Relaxed structures: Pb2SSe

In Pb2SSe, every Pb atom was replaced by Cd or Sn. Each began in the structure of Pb2SSe, and the atoms and the lattice relaxed within its symmetry.

Cd2SSe (P4/mmm), relaxed in PBE (GPAW):
{"group": "P4/mmm", "cell": {"a": 3.968, "c": 5.613}, "sites": [["Cd", "1a", 0, 0, 0], ["Cd", "1d", 0.5, 0.5, 0.5], ["S", "1c", 0.5, 0.5, 0], ["Se", "1b", 0, 0, 0.5]]}

Sn2SSe (Pmm2), relaxed in PBE (GPAW):
{"group": "Pmm2", "cell": {"a": 4.186, "b": 5.962, "c": 4.292}, "sites": [["S", "1c", 0.5, 0, 0.7849], ["Se", "1b", 0, 0.5, 0.2656], ["Sn", "1a", 0, 0, 0.2076], ["Sn", "1d", 0.5, 0.5, 0.7419]]}

Sn2SSe (Pmm2), held on the lattice of Pb2SSe, relaxed in PBE (GPAW):
{"group": "Pmm2", "cell": {"a": 4.315, "b": 6.105, "c": 4.357}, "sites": [["S", "1c", 0.5, 0, 0.7961], ["Se", "1b", 0, 0.5, 0.2795], ["Sn", "1a", 0, 0, 0.1951], ["Sn", "1d", 0.5, 0.5, 0.7294]]}
